Relaxed structures: VNi5

One point defect at a time was put into VNi5: V vacancy; Ni vacancy (site 2 of 3). The perfect cell has 36 atoms. Its lattice was held, and the atoms relaxed.

A neutral V vacancy in VNi5 (Cmmm), 36-atom cell, relaxed in r2SCAN:
{"group": "Cmmm", "cell": {"a": 10.402, "b": 10.495, "c": 7.059}, "sites": [["Ni", "4g", 0.1634, 0.5, 0], ["Ni", "4h", 0.1643, 0.5, 0.5], ["Ni", "4l", 0, 0.5, 0.2518], ["Ni", "8n", 0, 0.1636, 0.2478], ["Ni", "8o", 0.167, 0, 0.2479], ["Ni", "8p", 0.1631, 0.1658, 0], ["Ni", "8q", 0.1643, 0.1657, 0.5], ["Ni", "16r", 0.1666, 0.3329, 0.2491], ["V", "2d", 0, 0, 0.5], ["V", "4i", 0, 0.3321, 0], ["V", "4j", 0, 0.3267, 0.5]]}

A neutral V vacancy in VNi5 (Cmmm), 36-atom cell, relaxed in PBEsol:
{"group": "Cmmm", "cell": {"a": 10.386, "b": 10.469, "c": 7.033}, "sites": [["Ni", "4g", 0.1637, 0.5, 0], ["Ni", "4h", 0.1645, 0.5, 0.5], ["Ni", "4l", 0, 0.5, 0.2514], ["Ni", "8n", 0, 0.1641, 0.248], ["Ni", "8o", 0.1666, 0, 0.2478], ["Ni", "8p", 0.1632, 0.166, 0], ["Ni", "8q", 0.1643, 0.1658, 0.5], ["Ni", "16r", 0.1665, 0.3331, 0.2492], ["V", "2d", 0, 0, 0.5], ["V", "4i", 0, 0.3322, 0], ["V", "4j", 0, 0.327, 0.5]]}

A neutral Ni vacancy (site 2 of 3) in VNi5 (Cmmm), 36-atom cell, relaxed in r2SCAN:
{"group": "Amm2", "cell": {"a": 7.059, "b": 10.495, "c": 10.402}, "sites": [["Ni", "2a", 0, 0, 0.9949], ["Ni", "2b", 0.5, 0, 0.6712], ["Ni", "2b", 0.5, 0, 0.9954], ["Ni", "4c", 0.2449, 0, 0.8318], ["Ni", "4c", 0.2474, 0, 0.5025], ["Ni", "4c", 0.2492, 0, 0.1669], ["Ni", "4d", 0, 0.1669, 0.497], ["Ni", "4d", 0, 0.1671, 0.1697], ["Ni", "4e", 0.5, 0.1654, 0.1706], ["Ni", "4e", 0.5, 0.1674, 0.4973], ["Ni", "8f", 0.248, 0.1663, 0.6662], ["Ni", "8f", 0.2498, 0.1658, 0.9999], ["Ni", "8f", 0.2502, 0.1669, 0.3334], ["V", "2a", 0, 0, 0.335], ["V", "2b", 0.5, 0, 0.3373], ["V", "4d", 0, 0.1658, 0.8304], ["V", "4e", 0.5, 0.1668, 0.8325]]}

A neutral Ni vacancy (site 2 of 3) in VNi5 (Cmmm), 36-atom cell, relaxed in PBEsol:
{"group": "Amm2", "cell": {"a": 7.033, "b": 10.469, "c": 10.386}, "sites": [["Ni", "2a", 0, 0, 0.9951], ["Ni", "2b", 0.5, 0, 0.671], ["Ni", "2b", 0.5, 0, 0.9956], ["Ni", "4c", 0.2455, 0, 0.8319], ["Ni", "4c", 0.2473, 0, 0.5023], ["Ni", "4c", 0.2496, 0, 0.167], ["Ni", "4d", 0, 0.167, 0.1698], ["Ni", "4d", 0, 0.167, 0.4969], ["Ni", "4e", 0.5, 0.1658, 0.1705], ["Ni", "4e", 0.5, 0.1673, 0.4974], ["Ni", "8f", 0.2477, 0.166, 0.6663], ["Ni", "8f", 0.2499, 0.1659, 0.9999], ["Ni", "8f", 0.2503, 0.167, 0.3334], ["V", "2a", 0, 0, 0.3348], ["V", "2b", 0.5, 0, 0.3372], ["V", "4d", 0, 0.1658, 0.8306], ["V", "4e", 0.5, 0.1667, 0.8326]]}
